Crystal record: Pb2CdTe3 (I4/mmm)

This crystal was built from Hg2ZnTe3 (I4/mmm; itself made from HgTe by substitution) by replacing Zn by Cd, then replacing Hg by Pb.

We optimised the atoms and lattice with plane-wave r2SCAN in our DFT code, keeping the symmetry. For comparison we relaxed it with the hybrid HSE06 (our DFT code), PBEsol (our DFT code) and the machine-learned potential SevenNet-0.

Computing times, on virtual CPUs of a shared AMD EPYC server
Method | k-points | One run
r2SCAN (our DFT code) | 8×8×8 | 73 s on 1 CPU
r2SCAN (VASP) | 8×8×8 | not given
PBEsol (our DFT code) | 8×8×8 | 36 s on 1 CPU
MS-PBEl (VASP) | 8×8×8 | not given
HSE06 (our DFT code) | 7×7×7 | 39 s on 8 CPUs
SevenNet-0 | n/a | under 1 s on 1 CPU
One run is the wall time to compute the 6-atom cell from scratch, at fixed geometry with those k-points, plus any analysis of its bands, orbitals and charges, which differs between methods.

A machine-learned potential finds that this structure, once disturbed, distorts and gains at least 14 meV per atom. HSE06 tends to make a metal's bands too wide and its moments too large, so a GGA is often nearer to measurement. The density of states is a broadened average over interpolated bands, and can be 20% or more from the value at the Fermi level itself.

The crystal is tetragonal (I4/mmm). Its primitive cell in fractional coordinates:
a, b, c = 4.555, 4.555, 10.014 Å; α, β, γ = 103.15°, 76.85°, 90°
Cd 0 0 0
Te 0.8425 0.1575 0.3151
Te 0.1575 0.8425 0.6849
Te 0.5 0.5 0
Pb 0.335 0.665 0.3301
Pb 0.665 0.335 0.6699

Property | r2SCAN | HSE06 | PBEsol | SevenNet-0
Formation energy (eV/atom) | −0.454 | −0.424 | −0.313 | −0.393
Volume per atom (Å³) | 32.79 | 32.58 | 31.40 | 33.54
Bulk modulus (GPa) | n/a | 42 | 46 | 29
Density of states at E_F (states/eV per atom) | 0.13 | 0.10 | 0.15 | n/a
Shear modulus (GPa) | n/a | 23 | 24 | 11
Debye temperature from elasticity (K) | n/a | 180 | 180 | 124

It has no band gap in r2SCAN, and the states at the Fermi level are mainly Te p. It has none in HSE06 either. r2SCAN+SOC in our DFT code has no result, as its electronic state failed the program's own checks.

At 0 K, PBEsol finds it unstable, with imaginary vibration at the zone centre (down to 34i cm⁻¹).